Relaxed structures: MnFe2Ni

Films of MnFe2Ni with (11-20) faces were cut to different thicknesses. Each has the bulk's composition, and bare surfaces. The in-plane lattice was held at the bulk's, and all atoms relaxed.

MnFe2Ni (P3m1), spin-polarized, relaxed in r2SCAN+rVV10:
{"group": "P3m1", "cell": {"a": 2.59, "c": 8.39}, "sites": [["Fe", "1a", 0, 0, 0.4912], ["Fe", "1b", "1/3", "2/3", 0.7483], ["Mn", "1a", 0, 0, 0.0083], ["Ni", "1b", "1/3", "2/3", 0.2521]]}

The (11-20) surface of MnFe2Ni (P3m1), 3.7 Å film, spin-polarized, relaxed in r2SCAN (doubtful: the cells may differ in a second way, such as a distortion that only some of them made, so their differences needn't come from the stated change):
12
Lattice="8.422 0 0 0 4.5078 0 0 0 15.4419" pbc="T T F"
Mn 8.218 2.692 6.255
Fe 2.294 0.17 6.487
Fe 4.212 2.257 6.547
Ni 6.334 0.862 6.581
Fe 4.289 0.06 7.721
Mn 0.067 0.446 7.721
Fe 2.013 2.454 7.721
Ni 6.258 3.109 7.721
Ni 6.334 0.862 8.861
Fe 4.212 2.257 8.895
Fe 2.294 0.17 8.955
Mn 8.218 2.692 9.187

The (11-20) surface of MnFe2Ni (P3m1), 3.7 Å film, spin-polarized, relaxed in PBEsol (doubtful: the cells may differ in a second way, such as a distortion that only some of them made, so their differences needn't come from the stated change):
12
Lattice="7.8554 0 0 0 4.2294 0 0 0 15.4419" pbc="T T F"
Mn 7.74 2.496 6.188
Fe 2.011 0.218 6.394
Ni 5.921 0.716 6.493
Fe 3.944 2.178 6.474
Fe 3.92 0.121 7.721
Mn 0.078 0.388 7.721
Fe 1.918 2.35 7.721
Ni 5.911 2.842 7.721
Ni 5.921 0.716 8.949
Fe 2.011 0.218 9.048
Fe 3.944 2.178 8.968
Mn 7.74 2.496 9.254

The (11-20) surface of MnFe2Ni (P3m1), 3.7 Å film, spin-polarized, relaxed in r2SCAN+rVV10 (doubtful: the cells may differ in a second way, such as a distortion that only some of them made, so their differences needn't come from the stated change):
12
Lattice="8.3891 0 0 0 4.487 0 0 0 15.4419" pbc="T T F"
Mn 8.189 2.68 6.248
Fe 2.28 0.181 6.482
Fe 4.2 2.248 6.544
Ni 6.307 0.844 6.578
Fe 4.268 0.062 7.721
Mn 0.065 0.443 7.721
Fe 2.008 2.453 7.721
Ni 6.237 3.082 7.721
Ni 6.307 0.844 8.863
Fe 4.2 2.248 8.898
Fe 2.28 0.181 8.96
Mn 8.189 2.68 9.193

The (11-20) surface of MnFe2Ni (P3m1), 4.9 Å film, spin-polarized, relaxed in r2SCAN:
16
Lattice="8.422 0 0 0 4.5078 0 0 0 16.6629" pbc="T T F"
Mn 8.297 2.392 6.122
Fe 4.235 2.231 6.546
Fe 2.225 0.628 6.573
Ni 6.299 0.832 6.619
Ni 6.316 3.03 7.57
Mn 8.347 0.038 7.669
Fe 2.09 2.892 7.654
Fe 4.302 4.486 7.702
Fe 2.09 0.638 9.009
Fe 4.302 2.232 8.961
Mn 8.347 2.292 8.994
Ni 6.316 0.776 9.093
Ni 6.299 3.086 10.044
Fe 2.225 2.882 10.09
Fe 4.235 4.484 10.117
Mn 8.297 0.138 10.541

The (11-20) surface of MnFe2Ni (P3m1), 4.9 Å film, spin-polarized, relaxed in PBEsol (doubtful):
16
Lattice="7.8554 0 0 0 4.2294 0 0 0 16.6629" pbc="T T F"
Mn 7.743 2.266 6.263
Fe 1.879 0.495 6.435
Fe 3.992 2.321 6.383
Ni 5.949 0.648 6.529
Fe 3.887 0.248 7.622
Fe 2.013 2.514 7.591
Ni 5.887 2.802 7.694
Mn 0.072 4.214 7.744
Mn 0.072 2.1 8.919
Ni 5.887 0.688 8.969
Fe 3.887 2.362 9.041
Fe 2.013 0.399 9.072
Ni 5.949 2.762 10.134
Fe 1.879 2.61 10.228
Fe 3.992 0.207 10.28
Mn 7.743 0.151 10.4

The (11-20) surface of MnFe2Ni (P3m1), 4.9 Å film, spin-polarized, relaxed in r2SCAN+rVV10:
16
Lattice="8.3891 0 0 0 4.487 0 0 0 16.6629" pbc="T T F"
Mn 8.267 2.388 6.121
Fe 4.22 2.229 6.539
Fe 2.212 0.612 6.565
Ni 6.274 0.824 6.614
Ni 6.291 3.016 7.576
Mn 8.314 0.044 7.67
Fe 2.082 2.862 7.654
Fe 4.284 4.479 7.702
Fe 2.082 0.618 9.009
Fe 4.284 2.235 8.961
Mn 8.314 2.288 8.993
Ni 6.291 0.772 9.087
Ni 6.274 3.068 10.049
Fe 2.212 2.855 10.098
Fe 4.22 4.472 10.123
Mn 8.267 0.144 10.542

The (11-20) surface of MnFe2Ni (P3m1), 6.1 Å film, spin-polarized, relaxed in r2SCAN (doubtful: the cells may differ in a second way, such as a distortion that only some of them made, so their differences needn't come from the stated change):
20
Lattice="8.422 0 0 0 4.5078 0 0 0 17.8839" pbc="T T F"
Mn 8.239 2.645 6.104
Fe 4.275 2.479 6.441
Fe 2.316 4.287 6.47
Ni 6.292 1.066 6.555
Mn 8.389 0.376 7.548
Fe 2.068 2.063 7.615
Ni 6.271 3.292 7.622
Fe 4.295 0.306 7.663
Ni 6.333 1.03 8.942
Fe 4.217 2.53 8.942
Mn 8.312 2.643 8.942
Fe 2.126 4.343 8.942
Fe 4.295 0.306 10.221
Mn 8.389 0.376 10.336
Fe 2.068 2.063 10.269
Ni 6.271 3.292 10.262
Ni 6.292 1.066 11.329
Fe 4.275 2.479 11.443
Fe 2.316 4.287 11.414
Mn 8.239 2.645 11.78

The (11-20) surface of MnFe2Ni (P3m1), 6.1 Å film, spin-polarized, relaxed in PBEsol (doubtful):
20
Lattice="7.8554 0 0 0 4.2294 0 0 0 17.8839" pbc="T T F"
Mn 7.73 2.386 6.089
Fe 1.91 0.234 6.305
Fe 4.012 2.306 6.331
Ni 5.924 0.729 6.449
Fe 1.978 2.338 7.524
Mn 0.016 0.24 7.647
Fe 3.902 0.211 7.575
Ni 5.915 2.871 7.657
Fe 1.989 0.203 8.942
Ni 5.883 0.768 8.942
Mn 0.089 2.282 8.942
Fe 3.891 2.312 8.942
Mn 0.016 0.24 10.237
Ni 5.915 2.871 10.227
Fe 3.902 0.211 10.308
Fe 1.978 2.338 10.36
Ni 5.924 0.729 11.435
Fe 1.91 0.234 11.579
Fe 4.012 2.306 11.553
Mn 7.73 2.386 11.795

The (11-20) surface of MnFe2Ni (P3m1), 6.1 Å film, spin-polarized, relaxed in r2SCAN+rVV10 (doubtful: the cells may differ in a second way, such as a distortion that only some of them made, so their differences needn't come from the stated change):
20
Lattice="8.3891 0 0 0 4.487 0 0 0 17.8839" pbc="T T F"
Mn 8.202 2.639 6.098
Fe 4.259 2.436 6.436
Fe 2.289 4.339 6.437
Ni 6.263 1.025 6.558
Mn 8.369 0.384 7.551
Fe 2.066 2.116 7.596
Ni 6.248 3.248 7.628
Fe 4.266 0.257 7.661
Ni 6.312 0.989 8.942
Fe 4.208 2.472 8.942
Mn 8.288 2.64 8.942
Fe 2.128 4.384 8.942
Fe 4.266 0.257 10.223
Mn 8.369 0.384 10.333
Fe 2.066 2.116 10.288
Ni 6.248 3.248 10.256
Ni 6.263 1.025 11.326
Fe 4.259 2.436 11.447
Fe 2.289 4.339 11.447
Mn 8.202 2.639 11.786

The (11-20) surface of MnFe2Ni (P3m1), 7.3 Å film, spin-polarized, relaxed in r2SCAN:
24
Lattice="8.422 0 0 0 4.5078 0 0 0 19.1048" pbc="T T F"
Mn 8.252 2.37 5.999
Fe 2.28 0.703 6.506
Fe 4.316 2.259 6.461
Ni 6.318 0.863 6.59
Mn 8.393 0.014 7.481
Fe 4.287 0.01 7.641
Fe 2.115 2.933 7.602
Ni 6.299 3.082 7.575
Mn 8.304 2.245 8.806
Fe 4.248 2.237 8.866
Fe 2.067 0.63 8.959
Ni 6.288 0.685 8.981
Fe 2.067 2.884 10.146
Ni 6.288 2.938 10.124
Fe 4.248 4.491 10.239
Mn 8.304 4.499 10.299
Fe 2.115 0.679 11.503
Ni 6.299 0.828 11.53
Fe 4.287 2.264 11.464
Mn 8.393 2.268 11.624
Ni 6.318 3.117 12.515
Fe 4.316 0.005 12.644
Fe 2.28 2.957 12.599
Mn 8.252 0.116 13.106

The (11-20) surface of MnFe2Ni (P3m1), 7.3 Å film, spin-polarized, relaxed in PBEsol (doubtful):
24
Lattice="7.8554 0 0 0 4.2294 0 0 0 19.1048" pbc="T T F"
Mn 7.805 2.211 6.37
Ni 5.914 0.634 6.531
Fe 1.968 0.669 6.516
Fe 3.948 2.186 6.479
Mn 0.057 0.018 7.733
Fe 3.907 0.061 7.671
Fe 1.921 2.735 7.695
Ni 5.902 2.786 7.699
Mn 0.06 2.099 8.944
Fe 3.887 2.132 8.927
Fe 1.93 0.694 8.956
Ni 5.906 0.692 8.951
Fe 1.93 2.809 10.149
Fe 3.887 0.018 10.178
Ni 5.906 2.807 10.153
Mn 0.06 4.214 10.16
Fe 1.921 0.62 11.41
Ni 5.902 0.671 11.406
Mn 0.057 2.133 11.372
Fe 3.907 2.175 11.434
Fe 3.948 0.071 12.626
Ni 5.914 2.749 12.573
Fe 1.968 2.784 12.589
Mn 7.805 0.096 12.735

The (11-20) surface of MnFe2Ni (P3m1), 7.3 Å film, spin-polarized, relaxed in r2SCAN+rVV10:
24
Lattice="8.3891 0 0 0 4.487 0 0 0 19.1048" pbc="T T F"
Mn 8.222 2.364 6
Fe 2.267 0.685 6.495
Fe 4.295 2.262 6.456
Ni 6.29 0.853 6.587
Mn 8.361 0.014 7.488
Fe 4.268 0.024 7.643
Fe 2.103 2.906 7.601
Ni 6.275 3.063 7.584
Mn 8.275 2.234 8.811
Fe 4.233 2.239 8.871
Fe 2.062 0.618 8.96
Ni 6.267 0.686 8.979
Fe 2.062 2.861 10.145
Ni 6.267 2.929 10.125
Fe 4.233 4.483 10.234
Mn 8.275 4.478 10.294
Fe 2.103 0.663 11.504
Ni 6.275 0.82 11.521
Fe 4.268 2.267 11.461
Mn 8.361 2.258 11.617
Ni 6.29 3.096 12.518
Fe 4.295 0.019 12.649
Fe 2.267 2.929 12.61
Mn 8.222 0.12 13.105
